Relaxed structures: Sb4SSe2Te3

Sheets with different numbers of (100) layers were taken from layered Sb4SSe2Te3, stacked as in the bulk. Indices refer to the conventional cell of the ordered crystal (Cm). Each sheet stands free in vacuum, and its atoms and in-plane lattice relaxed.

A sheet of Sb4SSe2Te3 (Cm), 1 layer, relaxed in PBE+D3(BJ) (VASP):
10
Lattice="4.1034 0 0 0 7.1094 0 0 0 20.0089" pbc="T T F"
Te 0 2.349 6.465
Se 2.052 5.944 6.651
Sb 2.052 1.117 8.216
Sb 0 4.8 8.191
Se 2.052 3.563 9.949
S 0 7.096 9.957
Sb 0 2.343 11.729
Sb 2.052 5.96 11.66
Te 0 4.749 13.435
Te 2.052 1.179 13.524

A sheet of Sb4SSe2Te3 (Cm), 2 layers, relaxed in PBE+D3(BJ) (VASP):
20
Lattice="4.1122 0 0 0 7.1218 0 0 0 29.627" pbc="T T F"
Te 0 2.352 6.445
Se 2.056 5.946 6.639
Sb 2.056 1.119 8.192
Sb 0 4.802 8.171
Se 2.056 3.556 9.928
S 0 7.115 9.92
Sb 2.056 5.976 11.596
Sb 0 2.346 11.722
Te 0 4.792 13.391
Te 2.056 1.149 13.501
Te 2.056 3.573 16.129
Se 0 0.047 16.288
Sb 2.056 6.031 17.843
Sb 0 2.331 17.878
S 2.056 1.204 19.616
Se 0 4.787 19.582
Sb 0 0.063 21.303
Sb 2.056 3.563 21.364
Te 2.056 5.973 23.073
Te 0 2.4 23.153
